Relaxed structures: CO2

Hydrostatic pressure was applied to CO2. The atoms and the lattice relaxed at each pressure.

CO2 (P42/mnm), relaxed in LDA (GPAW):
{"group": "P4_2/mnm", "cell": {"a": 4.09, "c": 4.342}, "sites": [["C", "2a", 0, 0, 0], ["O", "4f", 0.201, 0.201, 0]]}

CO2 (P42/mnm), relaxed in PBEsol+D3(BJ) (SIESTA):
{"group": "P4_2/mnm", "cell": {"a": 4.227, "c": 4.463}, "sites": [["C", "2a", 0, 0, 0], ["O", "4f", 0.199, 0.199, 0]]}

CO2 (P42/mnm), at 2 GPa, relaxed in PBEsol+D3(BJ) (SIESTA):
{"group": "P4_2/mnm", "cell": {"a": 4.047, "c": 4.349}, "sites": [["C", "2a", 0, 0, 0], ["O", "4f", 0.2076, 0.2076, 0]]}

CO2 (P42/mnm), at 4 GPa, relaxed in PBEsol+D3(BJ) (SIESTA):
{"group": "P4_2/mnm", "cell": {"a": 3.941, "c": 4.272}, "sites": [["C", "2a", 0, 0, 0], ["O", "4f", 0.2129, 0.2129, 0]]}

CO2 (P42/mnm), at 6 GPa, relaxed in PBEsol+D3(BJ) (SIESTA):
{"group": "P4_2/mnm", "cell": {"a": 3.849, "c": 4.234}, "sites": [["C", "2a", 0, 0, 0], ["O", "4f", 0.2178, 0.2178, 0]]}
